Relaxed structures: Ru2PtNi

Biaxial strain was applied to Ru2PtNi in the (001) plane. Positive strain is tensile. The atoms and the rest of the lattice relaxed, so that the only stress is the imposed one.

Ru2PtNi (P4mm), -2.4% biaxial strain in the (001) plane, relaxed in PBE (VASP):
{"group": "P4mm", "cell": {"a": 2.632, "c": 7.648}, "sites": [["Ni", "1a", 0, 0, 0.0081], ["Pt", "1b", 0.5, 0.5, 0.7565], ["Ru", "1a", 0, 0, 0.489], ["Ru", "1b", 0.5, 0.5, 0.2464]]}

Ru2PtNi (P4mm), -2.4% biaxial strain in the (001) plane, relaxed in PBEsol (SIESTA):
{"group": "P4mm", "cell": {"a": 2.601, "c": 7.556}, "sites": [["Ni", "1a", 0, 0, 0.0081], ["Pt", "1b", 0.5, 0.5, 0.7574], ["Ru", "1a", 0, 0, 0.4896], ["Ru", "1b", 0.5, 0.5, 0.2449]]}

Ru2PtNi (P4mm), -1.2% biaxial strain in the (001) plane, relaxed in PBE (VASP):
{"group": "P4mm", "cell": {"a": 2.664, "c": 7.558}, "sites": [["Ni", "1a", 0, 0, 0.0079], ["Pt", "1b", 0.5, 0.5, 0.7569], ["Ru", "1a", 0, 0, 0.4886], ["Ru", "1b", 0.5, 0.5, 0.2465]]}

Ru2PtNi (P4mm), -1.2% biaxial strain in the (001) plane, relaxed in PBEsol (SIESTA):
{"group": "P4mm", "cell": {"a": 2.633, "c": 7.462}, "sites": [["Ni", "1a", 0, 0, 0.0078], ["Pt", "1b", 0.5, 0.5, 0.7579], ["Ru", "1a", 0, 0, 0.4893], ["Ru", "1b", 0.5, 0.5, 0.245]]}

Ru2PtNi (P4mm), +1.2% biaxial strain in the (001) plane, relaxed in PBE (VASP):
{"group": "P4mm", "cell": {"a": 2.729, "c": 7.368}, "sites": [["Ni", "1a", 0, 0, 0.0072], ["Pt", "1b", 0.5, 0.5, 0.7585], ["Ru", "1a", 0, 0, 0.4874], ["Ru", "1b", 0.5, 0.5, 0.2469]]}

Ru2PtNi (P4mm), +1.2% biaxial strain in the (001) plane, relaxed in PBEsol (SIESTA):
{"group": "P4mm", "cell": {"a": 2.697, "c": 7.272}, "sites": [["Ni", "1a", 0, 0, 0.0072], ["Pt", "1b", 0.5, 0.5, 0.7592], ["Ru", "1a", 0, 0, 0.4885], ["Ru", "1b", 0.5, 0.5, 0.2451]]}

Ru2PtNi (P4mm), +2.4% biaxial strain in the (001) plane, relaxed in PBE (VASP):
{"group": "P4mm", "cell": {"a": 2.761, "c": 7.271}, "sites": [["Ni", "1a", 0, 0, 0.0069], ["Pt", "1b", 0.5, 0.5, 0.7595], ["Ru", "1a", 0, 0, 0.4867], ["Ru", "1b", 0.5, 0.5, 0.247]]}

Ru2PtNi (P4mm), +2.4% biaxial strain in the (001) plane, relaxed in PBEsol (Quantum ESPRESSO):
{"group": "P4mm", "cell": {"a": 2.727, "c": 7.17}, "sites": [["Ni", "1a", 0, 0, 0.0068], ["Pt", "1b", 0.5, 0.5, 0.7599], ["Ru", "1a", 0, 0, 0.4874], ["Ru", "1b", 0.5, 0.5, 0.2459]]}

Ru2PtNi (P4mm), +2.4% biaxial strain in the (001) plane, relaxed in r2SCAN (VASP):
{"group": "P4mm", "cell": {"a": 2.744, "c": 7.195}, "sites": [["Ni", "1a", 0, 0, 0.0068], ["Pt", "1b", 0.5, 0.5, 0.761], ["Ru", "1a", 0, 0, 0.486], ["Ru", "1b", 0.5, 0.5, 0.2461]]}

Ru2PtNi (P4mm), +2.4% biaxial strain in the (001) plane, other dimensions held, relaxed in PBE (VASP):
{"group": "P4mm", "cell": {"a": 2.761, "c": 7.464}, "sites": [["Ni", "1a", 0, 0, 0.0073], ["Pt", "1b", 0.5, 0.5, 0.7574], ["Ru", "1a", 0, 0, 0.486], ["Ru", "1b", 0.5, 0.5, 0.2494]]}

Ru2PtNi (P4mm), +2.4% biaxial strain in the (001) plane, other dimensions held, relaxed in PBEsol (SIESTA):
{"group": "P4mm", "cell": {"a": 2.729, "c": 7.368}, "sites": [["Ni", "1a", 0, 0, 0.0076], ["Pt", "1b", 0.5, 0.5, 0.7578], ["Ru", "1a", 0, 0, 0.4871], ["Ru", "1b", 0.5, 0.5, 0.2475]]}
